Relaxed structures from a DFT study of Ta on Al's site in AlP (F-43m); neutral

They can include metastable forms, forms that only their symmetry keeps from distorting, and reference structures, such as a clean host or a free molecule. Many lattices were held, and may come from another functional.

A supercell with the defect (31 Al, 32 P and 1 Ta atoms, net moment 2 μB), relaxed in r2SCAN:
64
Lattice="0 10.945 0 -10.945 0 0 0 0 10.945" pbc="T T T"
Al -5.472 0 0
Ta 0.001 0 -0.001
Al -2.755 2.756 0.003
Al -5.472 5.473 -0.001
Al 0 5.473 0
Al -8.189 8.19 0.003
P -9.537 1.408 1.409
P -4.107 1.368 1.369
P -6.832 4.113 1.373
P -1.369 4.106 1.369
P -9.577 6.838 1.369
P -4.114 6.831 1.373
P -1.409 9.536 1.409
P -6.839 9.576 1.369
Al -5.471 2.737 2.736
Al -8.208 5.474 2.736
Al -2.736 5.472 2.736
Al -5.473 8.209 2.736
Al -2.755 0.004 2.755
Al -0.003 2.756 2.755
Al -10.941 8.19 2.755
Al -8.189 10.943 2.755
P -6.832 1.372 4.114
P -1.369 1.368 4.107
P -9.573 4.113 4.114
P -4.105 4.104 4.105
P -6.841 6.84 4.105
P -1.373 6.831 4.114
P -9.577 9.576 4.107
P -4.113 9.572 4.114
Al -5.472 0 5.472
Al 0 0 5.472
Al -8.208 2.737 5.473
Al -2.736 2.737 5.471
Al -5.472 5.473 5.472
Al 0 5.473 5.472
Al -8.208 8.209 5.471
Al -2.736 8.209 5.473
P -9.577 1.368 6.839
P -4.114 1.372 6.832
P -6.841 4.104 6.841
P -1.373 4.113 6.832
P -9.573 6.831 6.832
P -4.105 6.84 6.841
P -6.832 9.572 6.832
P -1.369 9.576 6.839
Al -8.189 0.004 8.189
Al -5.473 2.737 8.208
Al -10.941 2.756 8.189
Al -8.208 5.472 8.208
Al -2.736 5.474 8.208
Al -5.471 8.209 8.208
Al -0.003 8.19 8.189
Al -2.755 10.943 8.189
P -1.409 1.408 9.537
P -9.537 9.536 9.537
P -6.839 1.368 9.577
P -9.577 4.106 9.577
P -4.114 4.113 9.573
P -6.832 6.831 9.573
P -1.369 6.838 9.577
P -4.107 9.576 9.577
Al -8.189 2.756 10.941
Al -2.755 8.19 10.941

A supercell with the defect (107 Al, 108 P and 1 Ta atoms, net moment 2 μB), relaxed in r2SCAN:
216
Lattice="0 16.4175 0 -16.4175 0 0 0 0 16.4175" pbc="T T T"
Al -10.944 0 0
Al -5.474 0 0
Ta -0.001 -0.001 0.001
Al -8.209 2.737 0
Al -2.757 2.758 0.002
Al -10.937 5.48 -0.001
Al -5.48 5.48 0.001
Al 0 5.474 0
Al -13.68 8.209 0
Al -8.209 8.209 0
Al -2.737 8.209 0
Al -10.937 10.937 0.001
Al -5.48 10.937 -0.001
Al 0 10.944 0
Al -13.66 13.661 0.002
Al -8.209 13.68 0
P -15.008 1.41 1.409
P -9.576 1.368 1.368
P -4.108 1.369 1.369
P -12.3 4.118 1.372
P -6.842 4.106 1.369
P -1.369 4.108 1.369
P -15.049 6.841 1.368
P -9.573 6.844 1.37
P -4.106 6.842 1.369
P -12.312 9.575 1.369
P -6.844 9.573 1.37
P -1.368 9.576 1.368
P -15.048 12.31 1.369
P -9.576 12.312 1.369
P -4.118 12.299 1.372
P -12.31 15.048 1.369
P -6.841 15.049 1.368
P -1.412 15.006 1.412
Al -8.209 0 2.737
Al -10.941 2.738 2.738
Al -5.475 2.737 2.737
Al -13.68 5.477 2.738
Al -8.208 5.474 2.737
Al -2.737 5.475 2.737
Al -10.944 8.209 2.737
Al -5.474 8.209 2.737
Al 0 8.209 2.737
Al -13.68 10.943 2.737
Al -8.209 10.944 2.737
Al -2.738 10.941 2.738
Al -10.943 13.68 2.737
Al -5.477 13.68 2.738
Al -2.758 0.003 2.758
Al -0.002 2.758 2.757
Al -16.414 13.659 2.758
Al -13.66 16.415 2.757
P -12.3 1.372 4.118
P -6.842 1.369 4.106
P -1.369 1.369 4.108
P -15.046 4.118 4.118
P -9.575 4.106 4.106
P -4.105 4.104 4.105
P -12.311 6.842 4.106
P -6.841 6.841 4.106
P -1.369 6.842 4.106
P -15.049 9.575 4.106
P -9.577 9.577 4.106
P -4.106 9.575 4.106
P -12.313 12.313 4.105
P -6.842 12.311 4.106
P -1.372 12.299 4.118
P -15.048 15.048 4.108
P -9.576 15.048 4.106
P -4.118 15.045 4.118
Al -10.937 -0.001 5.48
Al -5.48 0.001 5.48
Al 0 0 5.474
Al -13.679 2.738 5.477
Al -8.208 2.738 5.473
Al -2.737 2.737 5.475
Al -10.944 5.473 5.473
Al -5.472 5.473 5.472
Al -0.001 5.48 5.48
Al -13.68 8.209 5.473
Al -8.209 8.209 5.473
Al -2.737 8.209 5.474
Al -10.945 10.945 5.472
Al -5.473 10.944 5.473
Al 0.001 10.937 5.48
Al -13.68 13.68 5.475
Al -8.209 13.68 5.474
Al -2.738 13.68 5.477
P -15.049 1.368 6.841
P -9.573 1.37 6.844
P -4.106 1.369 6.842
P -12.311 4.106 6.842
P -6.841 4.105 6.841
P -1.369 4.106 6.842
P -15.048 6.844 6.844
P -9.577 6.841 6.841
P -4.106 6.841 6.841
P -12.312 9.577 6.841
P -6.841 9.576 6.841
P -1.37 9.573 6.844
P -15.049 12.312 6.842
P -9.577 12.312 6.841
P -4.106 12.311 6.842
P -12.312 15.048 6.842
P -6.844 15.048 6.844
P -1.368 15.049 6.841
Al -13.68 0 8.209
Al -8.209 0 8.209
Al -2.737 0 8.209
Al -10.944 2.738 8.209
Al -5.473 2.738 8.208
Al 0 2.737 8.209
Al -13.68 5.474 8.209
Al -8.209 5.473 8.209
Al -2.737 5.474 8.208
Al -10.944 8.209 8.209
Al -5.473 8.209 8.209
Al 0 8.209 8.209
Al -13.68 10.944 8.208
Al -8.209 10.945 8.209
Al -2.737 10.944 8.209
Al -10.944 13.68 8.208
Al -5.474 13.68 8.209
Al 0 13.68 8.209
P -12.312 1.369 9.575
P -6.844 1.37 9.573
P -1.368 1.368 9.576
P -15.049 4.106 9.575
P -9.577 4.105 9.577
P -4.106 4.106 9.575
P -12.312 6.841 9.577
P -6.841 6.841 9.577
P -1.37 6.844 9.573
P -15.048 9.573 9.573
P -9.577 9.576 9.577
P -4.106 9.577 9.577
P -12.311 12.311 9.575
P -6.841 12.312 9.577
P -1.369 12.312 9.576
P -15.049 15.049 9.576
P -9.573 15.048 9.573
P -4.106 15.048 9.576
Al -10.937 0.001 10.937
Al -5.48 -0.001 10.937
Al 0 0 10.944
Al -13.68 2.737 10.943
Al -8.209 2.738 10.944
Al -2.738 2.738 10.941
Al -10.945 5.473 10.945
Al -5.473 5.473 10.944
Al 0.001 5.48 10.937
Al -13.68 8.209 10.944
Al -8.209 8.209 10.944
Al -2.737 8.209 10.944
Al -10.944 10.944 10.944
Al -5.472 10.945 10.945
Al -0.001 10.937 10.937
Al -13.68 13.68 10.941
Al -8.208 13.68 10.944
Al -2.737 13.68 10.943
P -15.048 1.369 12.31
P -9.575 1.369 12.312
P -4.118 1.372 12.3
P -12.313 4.104 12.313
P -6.842 4.106 12.311
P -1.372 4.118 12.3
P -15.049 6.842 12.312
P -9.577 6.841 12.312
P -4.106 6.842 12.311
P -12.311 9.575 12.311
P -6.841 9.577 12.312
P -1.369 9.575 12.312
P -15.046 12.299 12.3
P -9.575 12.311 12.311
P -4.105 12.313 12.313
P -12.3 15.046 12.3
P -6.842 15.048 12.312
P -1.369 15.048 12.31
Al -13.66 0.003 13.66
Al -8.209 0 13.68
Al -10.943 2.737 13.68
Al -5.477 2.738 13.679
Al -16.415 2.758 13.66
Al -13.68 5.475 13.68
Al -8.209 5.474 13.68
Al -2.738 5.477 13.68
Al -10.944 8.209 13.68
Al -5.473 8.209 13.68
Al 0 8.209 13.68
Al -13.679 10.941 13.679
Al -8.208 10.944 13.68
Al -2.737 10.943 13.68
Al -10.941 13.68 13.68
Al -5.475 13.68 13.68
Al -0.002 13.661 13.66
Al -2.757 16.415 13.66
P -12.31 1.369 15.048
P -6.841 1.368 15.049
P -1.409 1.41 15.008
P -15.048 4.108 15.048
P -9.575 4.106 15.049
P -4.118 4.118 15.046
P -12.312 6.842 15.049
P -6.844 6.844 15.048
P -1.368 6.841 15.049
P -15.049 9.576 15.049
P -9.573 9.573 15.048
P -4.106 9.575 15.049
P -12.3 12.299 15.046
P -6.842 12.312 15.049
P -1.369 12.31 15.048
P -15.008 15.009 15.008
P -9.576 15.049 15.049
P -4.108 15.048 15.048
Al -13.66 2.758 16.415
Al -2.758 13.659 16.414

A supercell with the defect (31 Al, 32 P and 1 Ta atoms, net moment 2 μB), relaxed in HSE06 with r2SCAN's correction to the forces for the k-mesh:
64
Lattice="0 10.9393 0 -10.9393 0 0 0 0 10.9393" pbc="T T T"
Al -5.469 0 0
Ta 0.001 0 -0.001
Al -2.754 2.754 0.003
Al -5.469 5.47 -0.001
Al 0 5.47 0
Al -8.185 8.186 0.003
P -9.531 1.408 1.409
P -4.105 1.367 1.369
P -6.829 4.111 1.372
P -1.369 4.104 1.369
P -9.572 6.834 1.369
P -4.112 6.828 1.372
P -1.409 9.53 1.409
P -6.835 9.571 1.369
Al -5.468 2.736 2.735
Al -8.203 5.471 2.735
Al -2.735 5.469 2.735
Al -5.47 8.204 2.735
Al -2.753 0.003 2.753
Al -0.003 2.754 2.754
Al -10.936 8.186 2.753
Al -8.185 10.937 2.754
P -6.829 1.371 4.111
P -1.369 1.367 4.105
P -9.568 4.11 4.111
P -4.103 4.102 4.103
P -6.837 6.836 4.103
P -1.372 6.828 4.112
P -9.572 9.571 4.105
P -4.111 9.567 4.111
Al -5.469 0.001 5.469
Al 0 0 5.469
Al -8.203 2.736 5.47
Al -2.735 2.736 5.468
Al -5.469 5.47 5.469
Al 0.001 5.47 5.469
Al -8.203 8.204 5.468
Al -2.735 8.204 5.47
P -9.572 1.367 6.835
P -4.111 1.371 6.829
P -6.837 4.102 6.837
P -1.372 4.111 6.829
P -9.568 6.828 6.829
P -4.103 6.836 6.837
P -6.829 9.568 6.829
P -1.369 9.571 6.836
Al -8.185 0.004 8.185
Al -5.47 2.736 8.203
Al -10.936 2.754 8.185
Al -8.203 5.469 8.203
Al -2.735 5.471 8.203
Al -5.468 8.204 8.203
Al -0.003 8.186 8.185
Al -2.754 10.937 8.185
P -1.409 1.408 9.531
P -9.531 9.53 9.531
P -6.835 1.367 9.572
P -9.572 4.104 9.572
P -4.111 4.11 9.568
P -6.829 6.828 9.568
P -1.369 6.834 9.572
P -4.105 9.571 9.572
Al -8.185 2.754 10.936
Al -2.753 8.186 10.936

A supercell with the defect (31 Al, 32 P and 1 Ta atoms, net moment 2 μB), relaxed in PBEsol with r2SCAN's correction to the forces for the k-mesh:
64
Lattice="0 10.9427 0 -10.9427 0 0 0 0 10.9427" pbc="T T T"
Al -5.471 0 0
Ta 0 0 0
Al -2.753 2.754 0.007
Al -5.471 5.472 0
Al 0 5.472 0
Al -8.189 8.19 0.007
P -9.548 1.395 1.396
P -4.107 1.367 1.368
P -6.833 4.11 1.372
P -1.368 4.106 1.368
P -9.575 6.836 1.368
P -4.111 6.832 1.372
P -1.396 9.547 1.396
P -6.837 9.574 1.368
Al -5.47 2.737 2.736
Al -8.206 5.473 2.736
Al -2.736 5.471 2.736
Al -5.472 8.207 2.736
Al -2.753 0.008 2.753
Al -0.007 2.754 2.753
Al -10.935 8.19 2.753
Al -8.189 10.936 2.753
P -6.833 1.371 4.111
P -1.368 1.367 4.107
P -9.571 4.11 4.111
P -4.104 4.103 4.104
P -6.84 6.839 4.104
P -1.372 6.832 4.111
P -9.575 9.574 4.107
P -4.111 9.57 4.111
Al -5.471 0 5.471
Al 0 0 5.471
Al -8.206 2.737 5.472
Al -2.736 2.737 5.47
Al -5.471 5.472 5.471
Al 0 5.472 5.471
Al -8.206 8.207 5.47
Al -2.736 8.207 5.472
P -9.575 1.367 6.837
P -4.111 1.371 6.833
P -6.84 4.103 6.84
P -1.372 4.11 6.833
P -9.571 6.832 6.833
P -4.104 6.839 6.84
P -6.833 9.57 6.833
P -1.368 9.574 6.837
Al -8.189 0.008 8.189
Al -5.472 2.737 8.206
Al -10.935 2.754 8.189
Al -8.206 5.471 8.206
Al -2.736 5.473 8.206
Al -5.47 8.207 8.206
Al -0.007 8.19 8.189
Al -2.753 10.936 8.189
P -1.396 1.395 9.548
P -9.548 9.547 9.548
P -6.837 1.367 9.575
P -9.575 4.106 9.575
P -4.111 4.11 9.571
P -6.833 6.832 9.571
P -1.368 6.836 9.575
P -4.107 9.574 9.575
Al -8.189 2.754 10.935
Al -2.753 8.19 10.935
